Relaxed structures: Cs2NaFeCl6

Shear strain was applied to Cs2NaFeCl6 between [001] and [110]. The strain is the decrease of the right angle between them, in hundredths of a radian. Only the atoms relaxed in the strained cells.

Cs2NaFeCl6 (Fm-3m), spin-polarized, relaxed in mBEEF (VASP):
{"group": "Fm-3m", "cell": {"a": 10.473}, "sites": [["Cl", "24e", 0, 0, 0.2693], ["Cs", "8c", 0.25, 0.25, 0.25], ["Fe", "4b", 0, 0, 0.5], ["Na", "4a", 0, 0, 0]]}

Cs2NaFeCl6 (Fm-3m), spin-polarized, relaxed in B1WC (VASP):
{"group": "Fm-3m", "cell": {"a": 10.261}, "sites": [["Cl", "24e", 0, 0, 0.2688], ["Cs", "8c", 0.25, 0.25, 0.25], ["Fe", "4b", 0, 0, 0.5], ["Na", "4a", 0, 0, 0]]}

Cs2NaFeCl6 (Fm-3m), +0.75% shear strain between [001] and [110], spin-polarized, relaxed in HSE06 (our DFT code):
{"group": "C2/m", "cell": {"a": 12.753, "b": 7.389, "c": 7.389, "beta": 124.98}, "sites": [["Cl", "4i", 0.2298, 0.5, 0.7289], ["Cl", "8j", 0.0004, 0.2702, 0.2706], ["Cs", "4i", 0.25, 0, 0.7502], ["Fe", "2d", 0, 0.5, 0.5], ["Na", "2a", 0, 0, 0]]}

Cs2NaFeCl6 (Fm-3m), +0.75% shear strain between [001] and [110], spin-polarized, relaxed in PBEsol (our DFT code):
{"group": "C2/m", "cell": {"a": 12.521, "b": 7.255, "c": 7.255, "beta": 124.98}, "sites": [["Cl", "4i", 0.2318, 0.5, 0.7309], ["Cl", "8j", 0.0005, 0.2682, 0.2687], ["Cs", "4i", 0.25, 0, 0.7503], ["Fe", "2d", 0, 0.5, 0.5], ["Na", "2a", 0, 0, 0]]}

Cs2NaFeCl6 (Fm-3m), +0.75% shear strain between [001] and [110], spin-polarized, relaxed in r2SCAN (our DFT code):
{"group": "C2/m", "cell": {"a": 12.647, "b": 7.328, "c": 7.328, "beta": 124.98}, "sites": [["Cl", "4i", 0.2318, 0.5, 0.731], ["Cl", "8j", 0.0004, 0.2682, 0.2686], ["Cs", "4i", 0.25, 0, 0.7504], ["Fe", "2d", 0, 0.5, 0.5], ["Na", "2a", 0, 0, 0]]}

Cs2NaFeCl6 (Fm-3m), +0.75% shear strain between [001] and [110], spin-polarized, relaxed in mBEEF (VASP):
{"group": "C2/m", "cell": {"a": 12.781, "b": 7.405, "c": 7.405, "beta": 124.98}, "sites": [["Cl", "4i", 0.2307, 0.5, 0.7299], ["Cl", "8j", 0.0004, 0.2693, 0.2697], ["Cs", "4i", 0.25, 0, 0.7504], ["Fe", "2d", 0, 0.5, 0.5], ["Na", "2a", 0, 0, 0]]}

Cs2NaFeCl6 (Fm-3m), +0.75% shear strain between [001] and [110], spin-polarized, relaxed in B1WC (VASP):
{"group": "C2/m", "cell": {"a": 12.522, "b": 7.255, "c": 7.256, "beta": 124.98}, "sites": [["Cl", "4i", 0.2312, 0.5, 0.7303], ["Cl", "8j", 0.0005, 0.2688, 0.2692], ["Cs", "4i", 0.25, 0, 0.7502], ["Fe", "2d", 0, 0.5, 0.5], ["Na", "2a", 0, 0, 0]]}

Cs2NaFeCl6 (Fm-3m), +1.5% shear strain between [001] and [110], spin-polarized, relaxed in HSE06 (our DFT code):
{"group": "C2/m", "cell": {"a": 12.708, "b": 7.389, "c": 7.389, "beta": 124.69}, "sites": [["Cl", "4i", 0.2298, 0.5, 0.7281], ["Cl", "8j", 0.0009, 0.2702, 0.2711], ["Cs", "4i", 0.2499, 0, 0.7504], ["Fe", "2d", 0, 0.5, 0.5], ["Na", "2a", 0, 0, 0]]}

Cs2NaFeCl6 (Fm-3m), +1.5% shear strain between [001] and [110], spin-polarized, relaxed in PBEsol (our DFT code):
{"group": "C2/m", "cell": {"a": 12.477, "b": 7.255, "c": 7.255, "beta": 124.69}, "sites": [["Cl", "4i", 0.2318, 0.5, 0.73], ["Cl", "8j", 0.0009, 0.2682, 0.2691], ["Cs", "4i", 0.2499, 0, 0.7505], ["Fe", "2d", 0, 0.5, 0.5], ["Na", "2a", 0, 0, 0]]}

Cs2NaFeCl6 (Fm-3m), +1.5% shear strain between [001] and [110], spin-polarized, relaxed in r2SCAN (our DFT code):
{"group": "C2/m", "cell": {"a": 12.603, "b": 7.328, "c": 7.328, "beta": 124.69}, "sites": [["Cl", "4i", 0.2318, 0.5, 0.7301], ["Cl", "8j", 0.0009, 0.2682, 0.269], ["Cs", "4i", 0.25, 0, 0.7508], ["Fe", "2d", 0, 0.5, 0.5], ["Na", "2a", 0, 0, 0]]}

Cs2NaFeCl6 (Fm-3m), +1.5% shear strain between [001] and [110], spin-polarized, relaxed in mBEEF (VASP):
{"group": "C2/m", "cell": {"a": 12.736, "b": 7.405, "c": 7.405, "beta": 124.69}, "sites": [["Cl", "4i", 0.2307, 0.5, 0.7291], ["Cl", "8j", 0.0008, 0.2693, 0.2701], ["Cs", "4i", 0.25, 0, 0.7509], ["Fe", "2d", 0, 0.5, 0.5], ["Na", "2a", 0, 0, 0]]}

Cs2NaFeCl6 (Fm-3m), +1.5% shear strain between [001] and [110], spin-polarized, relaxed in B1WC (VASP):
{"group": "C2/m", "cell": {"a": 12.478, "b": 7.255, "c": 7.256, "beta": 124.69}, "sites": [["Cl", "4i", 0.2312, 0.5, 0.7294], ["Cl", "8j", 0.0009, 0.2688, 0.2697], ["Cs", "4i", 0.2499, 0, 0.7504], ["Fe", "2d", 0, 0.5, 0.5], ["Na", "2a", 0, 0, 0]]}

Cs2NaFeCl6 (Fm-3m), +2.25% shear strain between [001] and [110], spin-polarized, relaxed in HSE06 (our DFT code):
{"group": "C2/m", "cell": {"a": 12.662, "b": 7.389, "c": 7.389, "beta": 124.4}, "sites": [["Cl", "4i", 0.2298, 0.5, 0.7272], ["Cl", "8j", 0.0013, 0.2702, 0.2715], ["Cs", "4i", 0.2499, 0, 0.7506], ["Fe", "2d", 0, 0.5, 0.5], ["Na", "2a", 0, 0, 0]]}

Cs2NaFeCl6 (Fm-3m), +2.25% shear strain between [001] and [110], spin-polarized, relaxed in PBEsol (our DFT code):
{"group": "C2/m", "cell": {"a": 12.432, "b": 7.255, "c": 7.255, "beta": 124.4}, "sites": [["Cl", "4i", 0.2318, 0.5, 0.729], ["Cl", "8j", 0.0014, 0.2682, 0.2696], ["Cs", "4i", 0.2499, 0, 0.7507], ["Fe", "2d", 0, 0.5, 0.5], ["Na", "2a", 0, 0, 0]]}

Cs2NaFeCl6 (Fm-3m), +2.25% shear strain between [001] and [110], spin-polarized, relaxed in r2SCAN (our DFT code):
{"group": "C2/m", "cell": {"a": 12.558, "b": 7.328, "c": 7.328, "beta": 124.4}, "sites": [["Cl", "4i", 0.2319, 0.5, 0.7293], ["Cl", "8j", 0.0013, 0.2681, 0.2694], ["Cs", "4i", 0.2499, 0, 0.7511], ["Fe", "2d", 0, 0.5, 0.5], ["Na", "2a", 0, 0, 0]]}

Cs2NaFeCl6 (Fm-3m), +2.25% shear strain between [001] and [110], spin-polarized, relaxed in mBEEF (VASP):
{"group": "C2/m", "cell": {"a": 12.69, "b": 7.405, "c": 7.406, "beta": 124.4}, "sites": [["Cl", "4i", 0.2307, 0.5, 0.7283], ["Cl", "8j", 0.0012, 0.2693, 0.2705], ["Cs", "4i", 0.2499, 0, 0.7513], ["Fe", "2d", 0, 0.5, 0.5], ["Na", "2a", 0, 0, 0]]}

Cs2NaFeCl6 (Fm-3m), +2.25% shear strain between [001] and [110], spin-polarized, relaxed in B1WC (VASP):
{"group": "C2/m", "cell": {"a": 12.434, "b": 7.255, "c": 7.256, "beta": 124.4}, "sites": [["Cl", "4i", 0.2312, 0.5, 0.7285], ["Cl", "8j", 0.0014, 0.2687, 0.2701], ["Cs", "4i", 0.2499, 0, 0.7506], ["Fe", "2d", 0, 0.5, 0.5], ["Na", "2a", 0, 0, 0]]}
